VWHfN3 (P3m1)

VWHfN3 was modelled from VWMoN3 (P3m1; itself made from WN by substitution) by replacing Mo by Hf.

Structure relaxed by PBEsol in a DFT program. Relaxed separately: the machine-learned potential PET-OMAD-S.

Computing times, on virtual CPUs of a shared Intel Xeon (Granite Rapids) server
Method | k-points | One run
PBEsol | 17×17×5 | 2 min on 1 CPU
r2SCAN | 17×17×5 | 1.8 min on 1 CPU
PET-OMAD-S | n/a | under 1 s on 1 CPU
One run is the wall time to compute the 6-atom cell from scratch, at fixed geometry with those k-points, plus any analysis of its bands, orbitals and charges, which differs between methods.

The plasma energy is the unscreened one, from the bands' slopes on the Fermi surface, which was sampled on a fine grid of its own, and not on the k-mesh. It is not the plasmon's energy, which is shifted by transitions between bands. Among metals that have been measured, Drude fits to optical data mostly come within 10% of such values for simple and noble metals. They are up to about 40% lower for transition metals and their compounds, and lower still for strongly correlated ones. The mean over directions is a root mean square, and can be far from the value in any one direction: here the values in the basal plane and along c differ by a factor of up to 2.8. Spin-orbit coupling can matter with Hf and W: in tests on metals with 5d elements, it lowered the plasma energy by 5% typically and 17% at most. The resistivity is only the part that phonons cause in a perfect, ordered crystal, by the Boltzmann equation with harmonic phonons and no thermal expansion. In tests, half of 39 compounds measured 1.2 to 2 times PBEsol's, in part from their defects. A third measured more, carbides often several times as much, and a few somewhat less. Spin-orbit coupling is left out, and can matter with Hf or W: in tests with Ta, W, Re, Ir and Pt, leaving it out put the resistivity 4 to 36% low. The mean over directions is the inverse of the mean conductivity, and is near a polycrystal's value.

The crystal is trigonal, P3m1 (No. 156), with a = 2.867 Å, c = 8.446 Å. Its sites are N 1a (0, 0, 0.023), 1a (0, 0, 0.329), 1a (0, 0, 0.648); V 1b (1/3, 2/3, 0.169); Hf 1b (1/3, 2/3, 0.840); W 1b (1/3, 2/3, 0.491).

Property | PBEsol | PET-OMAD-S
Formation energy (eV/atom) | −1.092 | −1.131
Volume per atom (Å³) | 10.02 | 10.03
Resistivity from phonons at 300 K (mean over directions), in μΩ cm | 24.0 | n/a
Drude plasma energy (mean over directions), in eV | 2.75 | n/a

It has no band gap in PBEsol, and the states at the Fermi level are mainly Hf d, V d and W d.

At 0 K, PBEsol finds no imaginary vibration in a supercell of 108 atoms.